Tetragonal ZrTiAg from first principles

ZrTiAg was derived from ZrTiCu (P4/mmm) by replacing Cu by Ag.

The geometry is from r2SCAN (our DFT code, 500 eV cutoff) under symmetry constraints. Values from the hybrid HSE06 (our DFT code) follow a separate relaxation.

Computing times, on virtual CPUs of a shared AMD EPYC server
Method | k-points | One run
r2SCAN (our DFT code) | 12×12×4 | 49 s on 1 CPU
r2SCAN-L (VASP) | 12×12×4 | not given
r2SCAN+SOC (our DFT code) | 12×12×4 | 80 s on 2 CPUs
HSE06 (our DFT code) | 10×10×3 | 37 s on 4 CPUs
One run is the wall time to compute the 6-atom cell from scratch, at fixed geometry with those k-points, plus any analysis of its bands, orbitals and charges, which differs between methods.

The plasma energy is the unscreened one, from the bands' slopes on the Fermi surface, which was sampled on a fine grid of its own, and not on the k-mesh. It is not the plasmon's energy, which is shifted by transitions between bands. Among metals that have been measured, Drude fits to optical data mostly come within 10% of such values for simple and noble metals. They are up to about 40% lower for transition metals and their compounds, and lower still for strongly correlated ones. The mean over directions is a root mean square. The resistivity is only the part that phonons cause in a perfect, ordered crystal, by the Boltzmann equation with harmonic phonons and no thermal expansion. In tests, half of 74 compounds measured 1.1 to 2 times r2SCAN's value, or 1.2 to 2.1 times PBEsol's, in part from their defects. A quarter measured more, carbides often several times as much, and a few about a third less than was computed. The mean over directions is the inverse of the mean conductivity, and is near a polycrystal's value. HSE06 tends to make a metal's bands too wide and its moments too large, so a GGA is often nearer to measurement.

Method | Formation energy (eV/atom) | Volume per atom (Å³) | Resistivity from phonons at 300 K (mean over directions), in μΩ cm | Drude plasma energy (mean over directions), in eV
r2SCAN | −0.054 | 19.17 | 35.3 | 3.21
HSE06 | −0.045 | 19.23 | n/a | n/a

It has no band gap in r2SCAN, and the states at the Fermi level are mainly Ti d and Zr d. It has none in HSE06 either.

At 0 K, r2SCAN finds no imaginary vibration in a supercell of 192 atoms.

The crystal is tetragonal (P4/mmm). Its primitive cell in POSCAR format:
ZrTiAg
1.0
3.1215 0 0
0 3.1215 0
0 0 11.803
Ti Ag Zr
2 2 2
Direct
0.5 0.5 0.1552
0.5 0.5 0.8448
0 0 0
0.5 0.5 0.5
0 0 0.3218
0 0 0.6782